Crystal record: C6H8FNS2 (P41)

C6H8FNS2 was built from C6H8FNO2 (P41) by replacing O by S.

Structure relaxed by HSE06+D3 in the program VASP. Relaxed separately: r2SCAN+D3(BJ) (our DFT code) and the machine-learned potential SevenNet-0+D3(BJ).

Computing times, on virtual CPUs of a shared AMD EPYC server
Method | k-points | One run
HSE06+D3 (VASP) | 3×3×2 | not given
r2SCAN+D3(BJ) (our DFT code) | 3×3×2 | 2 min on 2 CPUs
r2SCAN+D3(BJ)-ATM (our DFT code) | 3×3×2 | 75 s on 2 CPUs
HSEsol (our DFT code) | 2×2×1 | 41 s on 2 CPUs
SevenNet-0+D3(BJ) | n/a | 1.3 s on 1 CPU
One run is the wall time to compute the 72-atom cell from scratch, at fixed geometry with those k-points, plus any analysis of its bands, orbitals and charges, which differs between methods. Semilocal runs correct the energies, forces and stresses of HSE06+D3 (VASP) for a coarse k-mesh, and a single run's time leaves them out.

The formation energy's elemental references include diamond-cubic C and the S8 molecule. HSE06+D3 (VASP): In tests on layered crystals, this functional mostly had a layer's own lattice within 1%, but put the layers 2 to 3% too far apart. The HSE06+D3 k-mesh is coarse, which can put its gap about 0.05 eV off.

Property | Method and value
Band gap (eV) | HSE06+D3 gives 4.90, r2SCAN+D3(BJ) gives 3.80
Formation energy (eV/atom) | r2SCAN+D3(BJ) gives −0.154, SevenNet-0+D3(BJ) gives −0.158
Volume per atom (Å³) | HSE06+D3 gives 10.06, r2SCAN+D3(BJ) gives 9.71, SevenNet-0+D3(BJ) gives 9.21
Bulk modulus (GPa) | SevenNet-0+D3(BJ) gives 11

In HSE06+D3 the gap is direct.

At 0 K, rVV10 in our DFT code finds no imaginary vibration at the zone centre.

Tetragonal, P41 (No. 76), with a = 6.848 Å, c = 15.441 Å
H 4a (0.188, 0.028, 0.6107), 4a (0.723, 0.215, 0.0086), 4a (0.676, 0.386, 0.2382), 4a (0.190, 0.220, 0.1069), 4a (0.084, 0.183, 0.4260), 4a (0.300, 0.619, 0.1293), 4a (0.274, 0.268, 0.2751), 4a (0.114, 0.468, 0.6445)
C 4a (0.341, 0.037, 0.5932), 4a (0.610, 0.108, 0.0217), 4a (0.406, 0.175, 0.0102), 4a (0.247, 0.100, 0.0679), 4a (0.066, 0.301, 0.3795), 4a (0.263, 0.345, 0.3365)
N 4a (0.039, 0.506, 0.6988)
S 4a (0.514, 0.013, 0.1882), 4a (0.287, 0.604, 0.3168)
F 4a (0.088, 0.037, 0.0156)